Relaxed structures: SrCaI4

In SrCaI4, a fraction x of the I atoms was replaced by Br. Every composition used one cell of 12 atoms with 8 of these sites, and the atoms and the lattice relaxed.

SrCaI3Br (C2/m), relaxed in rVV10 (our DFT code):
{"group": "C2/m", "cell": {"a": 13.589, "b": 9.135, "c": 10.342, "beta": 130.18}, "sites": [["Br", "4i", 0.0205, 0.5, 0.8144], ["Ca", "4i", 0.2495, 0, 0.5044], ["I", "4i", 0.0469, 0, 0.8218], ["I", "8j", 0.1958, 0.2558, 0.6579], ["Sr", "4g", 0, 0.256, 0]]}

SrCaI3Br (C2/m), relaxed in HSE06+D3 (VASP):
{"group": "C2/m", "cell": {"a": 14.101, "b": 9.2, "c": 10.56, "beta": 131.1}, "sites": [["Br", "4i", 0.0131, 0.5, 0.8164], ["Ca", "4i", 0.2493, 0.5, 0.4957], ["I", "4i", 0.0381, 0, 0.8206], ["I", "8j", 0.2026, 0.254, 0.6576], ["Sr", "4g", 0, 0.2553, 0]]}

SrCaI3Br (C2/m), relaxed in LDA (SIESTA):
{"group": "C2/m", "cell": {"a": 13.191, "b": 8.875, "c": 10.027, "beta": 130.07}, "sites": [["Br", "4i", 0.0208, 0.5, 0.8117], ["Ca", "4i", 0.248, 0, 0.5043], ["I", "4i", 0.0488, 0, 0.8213], ["I", "8j", 0.194, 0.2572, 0.6578], ["Sr", "4g", 0, 0.2561, 0]]}

Sr2Ca2I3Br5 (Cm), relaxed in rVV10 (our DFT code):
{"group": "Cm", "cell": {"a": 13.192, "b": 9.006, "c": 9.755, "beta": 127.91}, "sites": [["Br", "2a", 0.2118, 0.5, 0.6675], ["Br", "4b", 0.0194, 0.2511, 0.8045], ["Br", "4b", 0.4786, 0.2494, 0.1943], ["Ca", "4b", 0.2477, 0.2536, 0.5025], ["I", "2a", 0.1936, 0, 0.6733], ["I", "2a", 0.3034, 0, 0.3319], ["I", "2a", 0.3046, 0.5, 0.3288], ["Sr", "2a", 0.4955, 0.5, 0.9961], ["Sr", "2a", 0.4998, 0, 0.9998]]}

Sr2Ca2I3Br5 (Cm), relaxed in HSE06+D3 (VASP):
{"group": "Cm", "cell": {"a": 13.698, "b": 9.042, "c": 9.964, "beta": 128.93}, "sites": [["Br", "2a", 0.2198, 0.5, 0.6668], ["Br", "4b", 0.0123, 0.2507, 0.8065], ["Br", "4b", 0.4856, 0.2491, 0.1941], ["Ca", "4b", 0.2484, 0.2535, 0.5022], ["I", "2a", 0.1998, 0, 0.6717], ["I", "2a", 0.2957, 0, 0.3309], ["I", "2a", 0.2977, 0.5, 0.3281], ["Sr", "2a", 0.4952, 0.5, 0.9968], ["Sr", "2a", 0.4991, 0, 0.9999]]}

Sr2Ca2I3Br5 (Cm), relaxed in LDA (SIESTA):
{"group": "Cm", "cell": {"a": 12.755, "b": 8.757, "c": 9.484, "beta": 127.89}, "sites": [["Br", "2a", 0.2082, 0.5, 0.666], ["Br", "4b", 0.0216, 0.2493, 0.8036], ["Br", "4b", 0.4757, 0.2476, 0.1933], ["Ca", "4b", 0.2471, 0.2538, 0.5025], ["I", "2a", 0.1926, 0, 0.6738], ["I", "2a", 0.3053, 0, 0.3336], ["I", "2a", 0.3086, 0.5, 0.3323], ["Sr", "2a", 0.0021, 0.5, 0.9992], ["Sr", "2a", 0.4946, 0.5, 0.9964]]}

Sr2Ca2IBr7 (Cm), relaxed in rVV10 (our DFT code):
{"group": "Cm", "cell": {"a": 12.627, "b": 8.841, "c": 9.888, "beta": 129.11}, "sites": [["Br", "2a", 0.2032, 0.5, 0.6576], ["Br", "2a", 0.2032, 0, 0.6608], ["Br", "2a", 0.2941, 0, 0.347], ["Br", "4b", 0.0344, 0.2499, 0.8154], ["Br", "4b", 0.4629, 0.2476, 0.1793], ["Ca", "4b", 0.2461, 0.247, 0.5025], ["I", "2a", 0.3144, 0.5, 0.3451], ["Sr", "2a", 0.0008, 0, 0.9999], ["Sr", "2a", 0.4974, 0, 0.9952]]}

Sr2Ca2IBr7 (Cm), relaxed in HSE06+D3 (VASP):
{"group": "Cm", "cell": {"a": 13.118, "b": 8.883, "c": 10.079, "beta": 130.15}, "sites": [["Br", "2a", 0.2091, 0, 0.6584], ["Br", "2a", 0.2107, 0.5, 0.656], ["Br", "2a", 0.2864, 0, 0.3451], ["Br", "4b", 0.0269, 0.2506, 0.8183], ["Br", "4b", 0.4706, 0.2487, 0.1802], ["Ca", "4b", 0.2476, 0.2469, 0.5021], ["I", "2a", 0.3082, 0.5, 0.3433], ["Sr", "2a", 0.4958, 0, 0.9962], ["Sr", "2a", 0.4996, 0.5, 0.9999]]}

Sr2Ca2IBr7 (Cm), relaxed in LDA (SIESTA):
{"group": "Cm", "cell": {"a": 12.135, "b": 8.609, "c": 9.586, "beta": 128.71}, "sites": [["Br", "2a", 0.2009, 0, 0.6629], ["Br", "2a", 0.2017, 0.5, 0.6603], ["Br", "2a", 0.2982, 0, 0.3511], ["Br", "4b", 0.0359, 0.2503, 0.8115], ["Br", "4b", 0.4597, 0.2481, 0.1773], ["Ca", "4b", 0.244, 0.2469, 0.5027], ["I", "2a", 0.3169, 0.5, 0.3478], ["Sr", "2a", 0.004, 0, 0.0002], ["Sr", "2a", 0.499, 0, 0.9947]]}

SrCaBr4 (P2/m), relaxed in r2SCAN+D3(BJ) (our DFT code):
{"group": "P2/m", "cell": {"a": 6.241, "b": 4.372, "c": 7.613, "beta": 90.3}, "sites": [["Br", "2m", 0.2461, 0, 0.3463], ["Br", "2n", 0.2548, 0.5, 0.8203], ["Ca", "1f", 0, 0.5, 0.5], ["Sr", "1a", 0, 0, 0]]}

SrCaBr4 (P2/m), relaxed in rVV10 (our DFT code):
{"group": "P2/m", "cell": {"a": 6.147, "b": 4.386, "c": 7.636, "beta": 90.3}, "sites": [["Br", "2m", 0.2532, 0, 0.3462], ["Br", "2n", 0.2631, 0.5, 0.8204], ["Ca", "1f", 0, 0.5, 0.5], ["Sr", "1a", 0, 0, 0]]}

SrCaBr4 (P2/m), relaxed in HSE06+D3 (VASP):
{"group": "P2/m", "cell": {"a": 6.388, "b": 4.407, "c": 7.663, "beta": 90.31}, "sites": [["Br", "2m", 0.2392, 0, 0.3457], ["Br", "2n", 0.2467, 0.5, 0.8213], ["Ca", "1f", 0, 0.5, 0.5], ["Sr", "1a", 0, 0, 0]]}

SrCaBr4 (P2/m), relaxed in LDA (SIESTA):
{"group": "P2/m", "cell": {"a": 5.901, "b": 4.275, "c": 7.451, "beta": 90.32}, "sites": [["Br", "2m", 0.2581, 0, 0.3469], ["Br", "2n", 0.2689, 0.5, 0.8194], ["Ca", "1f", 0, 0.5, 0.5], ["Sr", "1a", 0, 0, 0]]}
